Relaxed structures: BaSrTi2O6

A uniaxial stress strained BaSrTi2O6 along [110]. Positive strain is tensile. The atoms and the rest of the lattice relaxed, so that the only stress is the imposed one.

BaSrTi2O6 (P4/mmm), unstable to distortion according to a learned potential, relaxed in PBEsol (Quantum ESPRESSO):
{"group": "P4/mmm", "cell": {"a": 3.937, "c": 7.868}, "sites": [["Ba", "1b", 0, 0, 0.5], ["O", "1c", 0.5, 0.5, 0], ["O", "1d", 0.5, 0.5, 0.5], ["O", "4i", 0, 0.5, 0.2416], ["Sr", "1a", 0, 0, 0], ["Ti", "2h", 0.5, 0.5, 0.2451]]}

BaSrTi2O6 (P4/mmm), unstable to distortion according to a learned potential, relaxed in LAK (VASP):
{"group": "P4/mmm", "cell": {"a": 3.991, "c": 7.971}, "sites": [["Ba", "1b", 0, 0, 0.5], ["O", "1c", 0.5, 0.5, 0], ["O", "1d", 0.5, 0.5, 0.5], ["O", "4i", 0, 0.5, 0.2415], ["Sr", "1a", 0, 0, 0], ["Ti", "2h", 0.5, 0.5, 0.2449]]}

BaSrTi2O6 (P4/mmm), -0.8% uniaxial strain along [110], relaxed in PBEsol (Quantum ESPRESSO):
{"group": "Cmmm", "cell": {"a": 5.523, "b": 5.577, "c": 7.885}, "sites": [["Ba", "2d", 0, 0, 0.5], ["O", "2b", 0, 0.5, 0], ["O", "2c", 0, 0.5, 0.5], ["O", "8m", 0.25, 0.25, 0.2416], ["Sr", "2a", 0, 0, 0], ["Ti", "4l", 0, 0.5, 0.245]]}

BaSrTi2O6 (P4/mmm), -1.6% uniaxial strain along [110], relaxed in PBEsol (Quantum ESPRESSO):
{"group": "Cmmm", "cell": {"a": 5.478, "b": 5.587, "c": 7.903}, "sites": [["Ba", "2d", 0, 0, 0.5], ["O", "2b", 0, 0.5, 0], ["O", "2c", 0, 0.5, 0.5], ["O", "8m", 0.25, 0.25, 0.2416], ["Sr", "2a", 0, 0, 0], ["Ti", "4l", 0, 0.5, 0.245]]}

BaSrTi2O6 (P4/mmm), -2.4% uniaxial strain along [110], relaxed in PBEsol (Quantum ESPRESSO):
{"group": "Cmmm", "cell": {"a": 5.434, "b": 5.598, "c": 7.92}, "sites": [["Ba", "2d", 0, 0, 0.5], ["O", "2b", 0, 0.5, 0], ["O", "2c", 0, 0.5, 0.5], ["O", "8m", 0.25, 0.25, 0.2416], ["Sr", "2a", 0, 0, 0], ["Ti", "4l", 0, 0.5, 0.2449]]}

BaSrTi2O6 (P4/mmm), -2.4% uniaxial strain along [110], relaxed in LAK (VASP):
{"group": "Cmmm", "cell": {"a": 5.509, "b": 5.67, "c": 8.026}, "sites": [["Ba", "2d", 0, 0, 0.5], ["O", "2b", 0, 0.5, 0], ["O", "2c", 0, 0.5, 0.5], ["O", "8m", 0.25, 0.25, 0.2415], ["Sr", "2a", 0, 0, 0], ["Ti", "4l", 0, 0.5, 0.2447]]}

BaSrTi2O6 (P4/mmm), -2.4% uniaxial strain along [110], other dimensions held, relaxed in PBEsol (Quantum ESPRESSO):
{"group": "Cmmm", "cell": {"a": 5.434, "b": 5.567, "c": 7.868}, "sites": [["Ba", "2d", 0, 0, 0.5], ["O", "2b", 0, 0.5, 0], ["O", "2c", 0, 0.5, 0.5], ["O", "8m", 0.25, 0.25, 0.2415], ["Sr", "2a", 0, 0, 0], ["Ti", "4l", 0, 0.5, 0.2451]]}
